Relaxed structures: W5S6Se4

Biaxial strain was applied to W5S6Se4 in the (001) plane. Positive strain is tensile. Indices refer to the conventional cell of the ordered crystal (Cm). The atoms and the rest of the lattice relaxed, so that the only stress is the imposed one.

W5S6Se4 (Cm), -0.8% biaxial strain in the (001) plane, relaxed in r2SCAN+D3(BJ) (VASP):
{"group": "Cm", "cell": {"a": 15.69, "b": 3.198, "c": 11.27, "beta": 92.04}, "sites": [["S", "2a", 0.0508, 0.5, 0.1459], ["S", "2a", 0.0851, 0.5, 0.587], ["S", "2a", 0.1479, 0, 0.9466], ["S", "2a", 0.2489, 0.5, 0.7502], ["S", "2a", 0.3463, 0, 0.5492], ["S", "2a", 0.386, 0, 0.985], ["Se", "2a", 0.1758, 0, 0.3795], ["Se", "2a", 0.2798, 0.5, 0.1775], ["Se", "2a", 0.4561, 0.5, 0.3569], ["Se", "2a", 0.4765, 0.5, 0.7767], ["W", "2a", 0.0005, 0, 0.9999], ["W", "2a", 0.1007, 0.5, 0.7993], ["W", "2a", 0.1994, 0, 0.603], ["W", "2a", 0.2993, 0.5, 0.402], ["W", "2a", 0.4032, 0, 0.1978]]}

W5S6Se4 (Cm), -0.8% biaxial strain in the (001) plane, relaxed in PBE+D3(BJ) (VASP):
{"group": "Cm", "cell": {"a": 15.418, "b": 3.183, "c": 11.142, "beta": 93.12}, "sites": [["S", "2a", 0.0533, 0.5, 0.1487], ["S", "2a", 0.0827, 0.5, 0.5844], ["S", "2a", 0.1507, 0, 0.9496], ["S", "2a", 0.2519, 0.5, 0.7532], ["S", "2a", 0.3493, 0, 0.5518], ["S", "2a", 0.3832, 0, 0.9821], ["Se", "2a", 0.1728, 0, 0.3762], ["Se", "2a", 0.2763, 0.5, 0.1741], ["Se", "2a", 0.4592, 0.5, 0.3603], ["Se", "2a", 0.4734, 0.5, 0.7734], ["W", "2a", 0.0005, 0, 0.9999], ["W", "2a", 0.1009, 0.5, 0.7996], ["W", "2a", 0.1998, 0, 0.6032], ["W", "2a", 0.2994, 0.5, 0.4019], ["W", "2a", 0.4031, 0, 0.1979]]}

W5S6Se4 (Cm), -1.6% biaxial strain in the (001) plane, relaxed in r2SCAN+D3(BJ) (VASP):
{"group": "Cm", "cell": {"a": 15.563, "b": 3.172, "c": 11.336, "beta": 92.06}, "sites": [["S", "2a", 0.0518, 0.5, 0.1451], ["S", "2a", 0.0839, 0.5, 0.588], ["S", "2a", 0.1491, 0, 0.9458], ["S", "2a", 0.25, 0.5, 0.7492], ["S", "2a", 0.3475, 0, 0.5484], ["S", "2a", 0.3848, 0, 0.9859], ["Se", "2a", 0.1747, 0, 0.3806], ["Se", "2a", 0.2785, 0.5, 0.1786], ["Se", "2a", 0.4572, 0.5, 0.3559], ["Se", "2a", 0.4753, 0.5, 0.7779], ["W", "2a", 0.0006, 0, 0.9998], ["W", "2a", 0.1008, 0.5, 0.7992], ["W", "2a", 0.1995, 0, 0.6028], ["W", "2a", 0.2994, 0.5, 0.4019], ["W", "2a", 0.4033, 0, 0.1976]]}

W5S6Se4 (Cm), -1.6% biaxial strain in the (001) plane, relaxed in PBE+D3(BJ) (VASP):
{"group": "Cm", "cell": {"a": 15.294, "b": 3.157, "c": 11.202, "beta": 93.16}, "sites": [["S", "2a", 0.0544, 0.5, 0.1481], ["S", "2a", 0.0814, 0.5, 0.5852], ["S", "2a", 0.1519, 0, 0.9489], ["S", "2a", 0.2529, 0.5, 0.7525], ["S", "2a", 0.3505, 0, 0.5512], ["S", "2a", 0.382, 0, 0.983], ["Se", "2a", 0.1717, 0, 0.3771], ["Se", "2a", 0.2751, 0.5, 0.1751], ["Se", "2a", 0.4602, 0.5, 0.3595], ["Se", "2a", 0.4722, 0.5, 0.7744], ["W", "2a", 0.0006, 0, 0.9997], ["W", "2a", 0.101, 0.5, 0.7994], ["W", "2a", 0.1999, 0, 0.6029], ["W", "2a", 0.2996, 0.5, 0.4018], ["W", "2a", 0.4032, 0, 0.1977]]}

W5S6Se4 (Cm), -2.4% biaxial strain in the (001) plane, relaxed in r2SCAN+D3(BJ) (VASP):
{"group": "Cm", "cell": {"a": 15.436, "b": 3.146, "c": 11.401, "beta": 92.09}, "sites": [["S", "2a", 0.0529, 0.5, 0.1443], ["S", "2a", 0.0827, 0.5, 0.5888], ["S", "2a", 0.1502, 0, 0.945], ["S", "2a", 0.2511, 0.5, 0.7484], ["S", "2a", 0.3487, 0, 0.5477], ["S", "2a", 0.3836, 0, 0.9869], ["Se", "2a", 0.1736, 0, 0.3815], ["Se", "2a", 0.2772, 0.5, 0.1796], ["Se", "2a", 0.4583, 0.5, 0.355], ["Se", "2a", 0.474, 0.5, 0.7789], ["W", "2a", 0.0007, 0, 0.9996], ["W", "2a", 0.1009, 0.5, 0.799], ["W", "2a", 0.1996, 0, 0.6026], ["W", "2a", 0.2996, 0.5, 0.4018], ["W", "2a", 0.4034, 0, 0.1974]]}

W5S6Se4 (Cm), -2.4% biaxial strain in the (001) plane, relaxed in PBE+D3(BJ) (VASP):
{"group": "Cm", "cell": {"a": 15.169, "b": 3.131, "c": 11.259, "beta": 93.21}, "sites": [["S", "2a", 0.0554, 0.5, 0.1474], ["S", "2a", 0.0802, 0.5, 0.586], ["S", "2a", 0.1531, 0, 0.9483], ["S", "2a", 0.254, 0.5, 0.7517], ["S", "2a", 0.3517, 0, 0.5506], ["S", "2a", 0.3807, 0, 0.9838], ["Se", "2a", 0.1707, 0, 0.3779], ["Se", "2a", 0.2738, 0.5, 0.176], ["Se", "2a", 0.4613, 0.5, 0.3587], ["Se", "2a", 0.4709, 0.5, 0.7754], ["W", "2a", 0.0007, 0, 0.9996], ["W", "2a", 0.1011, 0.5, 0.7993], ["W", "2a", 0.2, 0, 0.6027], ["W", "2a", 0.2998, 0.5, 0.4017], ["W", "2a", 0.4032, 0, 0.1975]]}

W5S6Se4 (Cm), -2.4% biaxial strain in the (001) plane, other dimensions held, relaxed in r2SCAN+D3(BJ) (VASP):
{"group": "Cm", "cell": {"a": 15.437, "b": 3.146, "c": 11.198, "beta": 91.98}, "sites": [["S", "2a", 0.0526, 0.5, 0.1465], ["S", "2a", 0.0831, 0.5, 0.5865], ["S", "2a", 0.1501, 0, 0.9475], ["S", "2a", 0.2511, 0.5, 0.751], ["S", "2a", 0.3488, 0, 0.5498], ["S", "2a", 0.3836, 0, 0.9844], ["Se", "2a", 0.1738, 0, 0.3789], ["Se", "2a", 0.2772, 0.5, 0.1767], ["Se", "2a", 0.4583, 0.5, 0.3576], ["Se", "2a", 0.4742, 0.5, 0.7761], ["W", "2a", 0.0005, 0, 0.9997], ["W", "2a", 0.1008, 0.5, 0.7994], ["W", "2a", 0.1997, 0, 0.6029], ["W", "2a", 0.2996, 0.5, 0.4017], ["W", "2a", 0.403, 0, 0.1978]]}

W5S6Se4 (Cm), -2.4% biaxial strain in the (001) plane, other dimensions held, relaxed in PBE+D3(BJ) (VASP):
{"group": "Cm", "cell": {"a": 15.17, "b": 3.131, "c": 11.074, "beta": 93.04}, "sites": [["S", "2a", 0.0552, 0.5, 0.1494], ["S", "2a", 0.0806, 0.5, 0.5839], ["S", "2a", 0.153, 0, 0.9505], ["S", "2a", 0.254, 0.5, 0.754], ["S", "2a", 0.3518, 0, 0.5524], ["S", "2a", 0.3808, 0, 0.9815], ["Se", "2a", 0.1708, 0, 0.3756], ["Se", "2a", 0.2737, 0.5, 0.1734], ["Se", "2a", 0.4613, 0.5, 0.361], ["Se", "2a", 0.4711, 0.5, 0.7728], ["W", "2a", 0.0005, 0, 0.9997], ["W", "2a", 0.101, 0.5, 0.7997], ["W", "2a", 0.2001, 0, 0.603], ["W", "2a", 0.2997, 0.5, 0.4017], ["W", "2a", 0.4029, 0, 0.198]]}
